Crystal record: Ca2TiSnO6 (R3)

Ca2TiSnO6 was derived from CdTiO3 (R-3) by replacing Cd by Ca, then replacing 50% of the Ti by Sn in an ordered pattern.

Method
We optimised the atoms and lattice with plane-wave r2SCAN in VASP, keeping the symmetry. We then ran the hybrid HSE06 (VASP) on the result. For comparison we relaxed it with PBEsol (VASP).

Computing times, on virtual CPUs of a shared Intel Xeon server
Method | k-points | One run
r2SCAN (VASP) | 6×6×6 | not given
r2SCAN (GPAW) | 6×6×6 | 4 min on 8 CPUs
PBEsol (VASP) | 6×6×6 | not given
r2SCAN+rVV10 (VASP) | 6×6×6 | not given
HSE06 (VASP) | 3×3×3 | not given
One run is the wall time to compute the 10-atom cell from scratch, at fixed geometry with those k-points, plus any analysis of its bands, orbitals and charges, which differs between methods.

Structure
The crystal is trigonal (R3). Its primitive cell in POSCAR format:
Ca2TiSnO6
1.0
2.71 1.5646 5.0481
-2.71 1.5646 5.0481
0 -3.1293 5.0481
O Sn Ti Ca
6 1 1 2
Direct
0.8144 0.4298 0.0309
0.4298 0.0309 0.8144
0.0309 0.8144 0.4298
0.2084 0.5463 0.9709
0.9709 0.2084 0.5463
0.5463 0.9709 0.2084
0.8477 0.8477 0.8477
0.1522 0.1522 0.1522
0.6369 0.6369 0.6369
0.3625 0.3625 0.3625

Stability
At 0 K, PBEsol finds no imaginary vibration at the zone centre. Its r2SCAN energy of mixing from CaTiO3 and CaSnO3 in the R-3 structure is +25 meV/atom.

Properties
Property | Method and value
Band gap (eV) | r2SCAN gives 3.71, HSE06 gives 4.86, PBEsol gives 3.17
Formation energy (eV/atom) | r2SCAN gives −2.950, PBEsol gives −2.778
Volume per atom (Å³) | r2SCAN gives 12.84, PBEsol gives 12.70
Mean static permittivity | PBEsol gives 15.2
Bulk modulus (GPa) | PBEsol gives 139

In r2SCAN the gap is nearly direct; the valence edge is mainly O p; the conduction edge is mainly Ti d. TASK in the program GPAW has no result, as it didn't converge within the allowed steps.